Relaxed structures: Cs2YbCl4

Biaxial strain was applied to Cs2YbCl4 in the (001) plane. Positive strain is tensile. The atoms and the rest of the lattice relaxed, so that the only stress is the imposed one.

Cs2YbCl4 (I4/mmm), relaxed in LDA (our DFT code):
{"group": "I4/mmm", "cell": {"a": 5.201, "c": 16.644}, "sites": [["Cl", "4c", 0, 0.5, 0], ["Cl", "4e", 0, 0, 0.1593], ["Cs", "4e", 0, 0, 0.3578], ["Yb", "2a", 0, 0, 0]]}

Cs2YbCl4 (I4/mmm), relaxed in r2SCAN50 (our DFT code):
{"group": "I4/mmm", "cell": {"a": 5.428, "c": 17.268}, "sites": [["Cl", "4c", 0, 0.5, 0], ["Cl", "4e", 0, 0, 0.1594], ["Cs", "4e", 0, 0, 0.3572], ["Yb", "2a", 0, 0, 0]]}

Cs2YbCl4 (I4/mmm), -0.75% biaxial strain in the (001) plane, relaxed in PBEsol (VASP) (doubtful):
{"group": "I4/mmm", "cell": {"a": 5.228, "c": 17.058}, "sites": [["Cl", "4c", 0, 0.5, 0], ["Cl", "4e", 0, 0, 0.1567], ["Cs", "4e", 0, 0, 0.3564], ["Yb", "2a", 0, 0, 0]]}

Cs2YbCl4 (I4/mmm), -0.75% biaxial strain in the (001) plane, relaxed in LDA (our DFT code):
{"group": "I4/mmm", "cell": {"a": 5.161, "c": 16.702}, "sites": [["Cl", "4c", 0, 0.5, 0], ["Cl", "4e", 0, 0, 0.1591], ["Cs", "4e", 0, 0, 0.3572], ["Yb", "2a", 0, 0, 0]]}

Cs2YbCl4 (I4/mmm), -0.75% biaxial strain in the (001) plane, relaxed in r2SCAN (our DFT code):
{"group": "I4/mmm", "cell": {"a": 5.338, "c": 17.38}, "sites": [["Cl", "4c", 0, 0.5, 0], ["Cl", "4e", 0, 0, 0.1573], ["Cs", "4e", 0, 0, 0.3564], ["Yb", "2a", 0, 0, 0]]}

Cs2YbCl4 (I4/mmm), -0.75% biaxial strain in the (001) plane, relaxed in r2SCAN50 (our DFT code):
{"group": "I4/mmm", "cell": {"a": 5.386, "c": 17.329}, "sites": [["Cl", "4c", 0, 0.5, 0], ["Cl", "4e", 0, 0, 0.1592], ["Cs", "4e", 0, 0, 0.3566], ["Yb", "2a", 0, 0, 0]]}

Cs2YbCl4 (I4/mmm), -0.75% biaxial strain in the (001) plane, relaxed in HSE06 (our DFT code):
{"group": "I4/mmm", "cell": {"a": 5.422, "c": 17.488}, "sites": [["Cl", "4c", 0, 0.5, 0], ["Cl", "4e", 0, 0, 0.1583], ["Cs", "4e", 0, 0, 0.3559], ["Yb", "2a", 0, 0, 0]]}

Cs2YbCl4 (I4/mmm), +0.75% biaxial strain in the (001) plane, relaxed in PBEsol (VASP) (doubtful):
{"group": "I4/mmm", "cell": {"a": 5.307, "c": 16.939}, "sites": [["Cl", "4c", 0, 0.5, 0], ["Cl", "4e", 0, 0, 0.1571], ["Cs", "4e", 0, 0, 0.3575], ["Yb", "2a", 0, 0, 0]]}

Cs2YbCl4 (I4/mmm), +0.75% biaxial strain in the (001) plane, relaxed in LDA (our DFT code):
{"group": "I4/mmm", "cell": {"a": 5.239, "c": 16.587}, "sites": [["Cl", "4c", 0, 0.5, 0], ["Cl", "4e", 0, 0, 0.1596], ["Cs", "4e", 0, 0, 0.3583], ["Yb", "2a", 0, 0, 0]]}

Cs2YbCl4 (I4/mmm), +0.75% biaxial strain in the (001) plane, relaxed in r2SCAN (our DFT code):
{"group": "I4/mmm", "cell": {"a": 5.418, "c": 17.262}, "sites": [["Cl", "4c", 0, 0.5, 0], ["Cl", "4e", 0, 0, 0.1577], ["Cs", "4e", 0, 0, 0.3574], ["Yb", "2a", 0, 0, 0]]}

Cs2YbCl4 (I4/mmm), +0.75% biaxial strain in the (001) plane, relaxed in r2SCAN50 (our DFT code):
{"group": "I4/mmm", "cell": {"a": 5.468, "c": 17.209}, "sites": [["Cl", "4c", 0, 0.5, 0], ["Cl", "4e", 0, 0, 0.1596], ["Cs", "4e", 0, 0, 0.3577], ["Yb", "2a", 0, 0, 0]]}

Cs2YbCl4 (I4/mmm), +0.75% biaxial strain in the (001) plane, relaxed in HSE06 (our DFT code):
{"group": "I4/mmm", "cell": {"a": 5.504, "c": 17.36}, "sites": [["Cl", "4c", 0, 0.5, 0], ["Cl", "4e", 0, 0, 0.1587], ["Cs", "4e", 0, 0, 0.3569], ["Yb", "2a", 0, 0, 0]]}

Cs2YbCl4 (I4/mmm), +1.5% biaxial strain in the (001) plane, relaxed in PBEsol (VASP) (doubtful):
{"group": "I4/mmm", "cell": {"a": 5.346, "c": 16.884}, "sites": [["Cl", "4c", 0, 0.5, 0], ["Cl", "4e", 0, 0, 0.1572], ["Cs", "4e", 0, 0, 0.358], ["Yb", "2a", 0, 0, 0]]}

Cs2YbCl4 (I4/mmm), +1.5% biaxial strain in the (001) plane, relaxed in LDA (our DFT code):
{"group": "I4/mmm", "cell": {"a": 5.278, "c": 16.532}, "sites": [["Cl", "4c", 0, 0.5, 0], ["Cl", "4e", 0, 0, 0.1598], ["Cs", "4e", 0, 0, 0.3589], ["Yb", "2a", 0, 0, 0]]}

Cs2YbCl4 (I4/mmm), +1.5% biaxial strain in the (001) plane, relaxed in r2SCAN (our DFT code):
{"group": "I4/mmm", "cell": {"a": 5.459, "c": 17.203}, "sites": [["Cl", "4c", 0, 0.5, 0], ["Cl", "4e", 0, 0, 0.1579], ["Cs", "4e", 0, 0, 0.358], ["Yb", "2a", 0, 0, 0]]}

Cs2YbCl4 (I4/mmm), +1.5% biaxial strain in the (001) plane, relaxed in r2SCAN50 (our DFT code):
{"group": "I4/mmm", "cell": {"a": 5.508, "c": 17.149}, "sites": [["Cl", "4c", 0, 0.5, 0], ["Cl", "4e", 0, 0, 0.1598], ["Cs", "4e", 0, 0, 0.3583], ["Yb", "2a", 0, 0, 0]]}

Cs2YbCl4 (I4/mmm), +1.5% biaxial strain in the (001) plane, relaxed in HSE06 (our DFT code):
{"group": "I4/mmm", "cell": {"a": 5.545, "c": 17.296}, "sites": [["Cl", "4c", 0, 0.5, 0], ["Cl", "4e", 0, 0, 0.1589], ["Cs", "4e", 0, 0, 0.3574], ["Yb", "2a", 0, 0, 0]]}

Cs2YbCl4 (I4/mmm), +1.5% biaxial strain in the (001) plane, other dimensions held, relaxed in PBEsol (VASP) (doubtful):
{"group": "I4/mmm", "cell": {"a": 5.346, "c": 17.0}, "sites": [["Cl", "4c", 0, 0.5, 0], ["Cl", "4e", 0, 0, 0.1566], ["Cs", "4e", 0, 0, 0.3579], ["Yb", "2a", 0, 0, 0]]}

Cs2YbCl4 (I4/mmm), +1.5% biaxial strain in the (001) plane, other dimensions held, relaxed in LDA (our DFT code):
{"group": "I4/mmm", "cell": {"a": 5.278, "c": 16.646}, "sites": [["Cl", "4c", 0, 0.5, 0], ["Cl", "4e", 0, 0, 0.1592], ["Cs", "4e", 0, 0, 0.3586], ["Yb", "2a", 0, 0, 0]]}

Cs2YbCl4 (I4/mmm), +1.5% biaxial strain in the (001) plane, other dimensions held, relaxed in r2SCAN (our DFT code):
{"group": "I4/mmm", "cell": {"a": 5.459, "c": 17.322}, "sites": [["Cl", "4c", 0, 0.5, 0], ["Cl", "4e", 0, 0, 0.1573], ["Cs", "4e", 0, 0, 0.3578], ["Yb", "2a", 0, 0, 0]]}

Cs2YbCl4 (I4/mmm), +1.5% biaxial strain in the (001) plane, other dimensions held, relaxed in r2SCAN50 (our DFT code):
{"group": "I4/mmm", "cell": {"a": 5.508, "c": 17.267}, "sites": [["Cl", "4c", 0, 0.5, 0], ["Cl", "4e", 0, 0, 0.1592], ["Cs", "4e", 0, 0, 0.358], ["Yb", "2a", 0, 0, 0]]}

Cs2YbCl4 (I4/mmm), +1.5% biaxial strain in the (001) plane, other dimensions held, relaxed in HSE06 (our DFT code):
{"group": "I4/mmm", "cell": {"a": 5.545, "c": 17.422}, "sites": [["Cl", "4c", 0, 0.5, 0], ["Cl", "4e", 0, 0, 0.1582], ["Cs", "4e", 0, 0, 0.3571], ["Yb", "2a", 0, 0, 0]]}
